Relaxed structures: TiRh6Al5

Films of TiRh6Al5 with (010) faces were cut to different thicknesses. Each has the bulk's composition, and bare surfaces. Indices refer to the conventional cell of the ordered crystal (Cmmm). On the cubic axes of the simpler crystal in which Al and Ti aren't told apart, (010) is of the type {110}. The in-plane lattice was held at the bulk's, and all atoms relaxed.

The (010) surface of TiRh6Al5 (Cmmm), 6.3 Å film, relaxed in r2SCAN:
12
Lattice="6.0332 0 0 0 4.2302 0 0 0 17.2269" pbc="T T F"
Al 0 0 6.456
Al 3.017 0 6.47
Rh 1.519 2.115 6.576
Rh 4.514 2.115 6.576
Rh 1.518 0 8.613
Rh 4.515 0 8.613
Ti 0 2.115 8.613
Al 3.017 2.115 8.613
Rh 1.519 2.115 10.651
Rh 4.514 2.115 10.651
Al 0 0 10.771
Al 3.017 0 10.757

The (010) surface of TiRh6Al5 (Cmmm), 6.3 Å film, relaxed in PBEsol:
12
Lattice="6.0205 0 0 0 4.2176 0 0 0 17.2269" pbc="T T F"
Al 0 0 6.457
Al 3.01 0 6.457
Rh 1.516 2.109 6.586
Rh 4.504 2.109 6.586
Rh 1.515 0 8.613
Rh 4.505 0 8.613
Ti 0 2.109 8.613
Al 3.01 2.109 8.613
Rh 1.516 2.109 10.641
Rh 4.504 2.109 10.641
Al 0 0 10.77
Al 3.01 0 10.77

The (010) surface of TiRh6Al5 (Cmmm), 12.6 Å film, relaxed in r2SCAN:
24
Lattice="6.0332 0 0 0 4.2302 0 0 0 23.5471" pbc="T T F"
Al 0 0 6.409
Al 3.017 0 6.388
Rh 1.53 2.115 6.578
Rh 4.504 2.115 6.578
Ti 0 2.115 8.526
Rh 1.521 0 8.647
Rh 4.513 0 8.647
Al 3.017 2.115 8.587
Al 0 0 10.714
Al 3.017 0 10.708
Rh 1.517 2.115 10.738
Rh 4.516 2.115 10.738
Rh 1.517 0 12.809
Rh 4.516 0 12.809
Al 0 2.115 12.833
Al 3.017 2.115 12.839
Rh 1.521 2.115 14.9
Rh 4.513 2.115 14.9
Ti 0 0 15.021
Al 3.017 0 14.96
Rh 1.53 0 16.969
Rh 4.504 0 16.969
Al 0 2.115 17.138
Al 3.017 2.115 17.159

The (010) surface of TiRh6Al5 (Cmmm), 12.6 Å film, relaxed in PBEsol:
24
Lattice="6.0205 0 0 0 4.2176 0 0 0 23.5471" pbc="T T F"
Al 0 0 6.421
Al 3.01 0 6.386
Rh 1.527 2.109 6.597
Rh 4.493 2.109 6.597
Ti 0 2.109 8.537
Al 3.01 2.109 8.602
Rh 1.518 0 8.653
Rh 4.503 0 8.653
Al 0 0 10.709
Al 3.01 0 10.71
Rh 1.512 2.109 10.742
Rh 4.508 2.109 10.742
Rh 1.512 0 12.805
Rh 4.508 0 12.805
Al 0 2.109 12.838
Al 3.01 2.109 12.837
Al 3.01 0 14.945
Rh 1.518 2.109 14.894
Rh 4.503 2.109 14.894
Ti 0 0 15.01
Rh 1.527 0 16.95
Rh 4.493 0 16.95
Al 0 2.109 17.126
Al 3.01 2.109 17.161

The (010) surface of TiRh6Al5 (Cmmm), 19.0 Å film, relaxed in r2SCAN:
36
Lattice="6.0332 0 0 0 4.2302 0 0 0 29.8672" pbc="T T F"
Al 0 0 6.386
Al 3.017 0 6.375
Rh 1.528 2.115 6.566
Rh 4.505 2.115 6.566
Ti 0 2.115 8.506
Rh 1.518 0 8.642
Rh 4.515 0 8.642
Al 3.017 2.115 8.571
Al 0 0 10.699
Al 3.017 0 10.688
Rh 1.519 2.115 10.74
Rh 4.514 2.115 10.74
Rh 1.519 0 12.826
Rh 4.515 0 12.826
Al 0 2.115 12.803
Al 3.017 2.115 12.822
Ti 0 0 14.934
Al 3.017 0 14.934
Rh 1.524 2.115 14.934
Rh 4.509 2.115 14.934
Rh 1.519 0 17.041
Rh 4.515 0 17.041
Al 3.017 2.115 17.045
Al 0 2.115 17.065
Rh 1.519 2.115 19.127
Rh 4.514 2.115 19.127
Al 0 0 19.168
Al 3.017 0 19.179
Rh 1.518 0 21.225
Rh 4.515 0 21.225
Al 3.017 2.115 21.296
Ti 0 2.115 21.361
Rh 1.528 2.115 23.302
Rh 4.505 2.115 23.302
Al 0 0 23.481
Al 3.017 0 23.492

The (010) surface of TiRh6Al5 (Cmmm), 19.0 Å film, relaxed in PBEsol:
36
Lattice="6.0205 0 0 0 4.2176 0 0 0 29.8672" pbc="T T F"
Al 0 0 6.408
Al 3.01 0 6.383
Rh 1.526 2.109 6.593
Rh 4.494 2.109 6.593
Ti 0 2.109 8.525
Al 3.01 2.109 8.595
Rh 1.516 0 8.658
Rh 4.505 0 8.658
Al 0 0 10.704
Al 3.01 0 10.7
Rh 1.514 2.109 10.753
Rh 4.506 2.109 10.753
Rh 1.514 0 12.832
Rh 4.506 0 12.832
Al 0 2.109 12.815
Al 3.01 2.109 12.827
Ti 0 0 14.934
Al 3.01 0 14.934
Rh 1.522 2.109 14.934
Rh 4.499 2.109 14.934
Rh 1.514 0 17.035
Rh 4.506 0 17.035
Al 3.01 2.109 17.04
Al 0 2.109 17.052
Rh 1.514 2.109 19.114
Rh 4.506 2.109 19.114
Al 0 0 19.163
Al 3.01 0 19.167
Rh 1.516 0 21.209
Rh 4.505 0 21.209
Ti 0 2.109 21.342
Al 3.01 2.109 21.272
Rh 1.526 2.109 23.274
Rh 4.494 2.109 23.274
Al 0 0 23.459
Al 3.01 0 23.484
